Crystal record: Cu3NiTe4 (P-43m)

This crystal was built from Cu3ZnTe4 (P-43m) by replacing Zn by Ni.

r2SCAN: meta-GGA DFT (our DFT code), gave the structure
HSE06: hybrid DFT (our DFT code), relaxed for itself
PBEsol: plane-wave DFT (VASP), relaxed for itself
SevenNet-l3i5: machine-learned potential, relaxed for itself

Computing times, on virtual CPUs of a shared AMD EPYC server
Method | k-points | One run
r2SCAN (our DFT code) | 6×6×6 | 52 s on 1 CPU
r2SCAN (GPAW) | 6×6×6 | not given
PBEsol (VASP) | 6×6×6 | not given
r2SCAN+rVV10 (our DFT code) | 6×6×6 | 30 s on 1 CPU
MVS (VASP) | 6×6×6 | not given
HSE06 (our DFT code) | 5×5×5 | 60 s on 4 CPUs
SevenNet-l3i5 | n/a | under 1 s on 1 CPU
PBEsol+DMFT (w2dynamics) | 8×8×8 | not given
One run is the wall time to compute the 8-atom cell from scratch, at fixed geometry with those k-points, plus any analysis of its bands, orbitals and charges, which differs between methods. DMFT's k-points and times are for primitive cells, which can have fewer atoms, and one run covers its bands and all the iterations of its loop.

The properties listed below are for a state with no moment on Ni. HSE06 tends to make a metal's bands too wide and its moments too large, so a GGA is often nearer to measurement. The density of states is a broadened average over interpolated bands, and can be 20% or more from the value at the Fermi level itself.

The crystal is cubic (P-43m). Its primitive cell in POSCAR format:
Cu3NiTe4
1.0
5.7648 0 0
0 5.7648 0
0 0 5.7648
Cu Ni Te
3 1 4
Direct
0 0.5 0.5
0.5 0 0.5
0.5 0.5 0
0.5 0.5 0.5
0.2425 0.2425 0.2425
0.2425 0.7575 0.7575
0.7575 0.7575 0.2425
0.7575 0.2425 0.7575

Formation energy (eV/atom): r2SCAN gives −0.064, HSE06 gives −0.042, PBEsol gives −0.025, SevenNet-l3i5 gives −0.062
Volume per atom (Å³): r2SCAN gives 23.95, HSE06 gives 24.44, PBEsol gives 22.34, SevenNet-l3i5 gives 23.32
Density of states at E_F (states/eV per atom): r2SCAN gives 0.63, HSE06 gives 0.52, PBEsol gives 0.64

It has no band gap in r2SCAN, and the states at the Fermi level are mainly Te p and Ni d. It has none in HSE06 either. Dynamical mean-field theory (PBEsol+DMFT in w2dynamics; U = 8.5 eV and J = 0.93 eV on Ni d; a static U of 2 eV on Te p) describes the paramagnet at 600 K. Such results depend on U and J, and some true Mott insulators stay metals. The paramagnet is a Fermi liquid. It has a mass enhancement of 1.2 and no large unscreened d moment.

At 0 K, SevenNet-l3i5 finds almost no stiffness against one strain.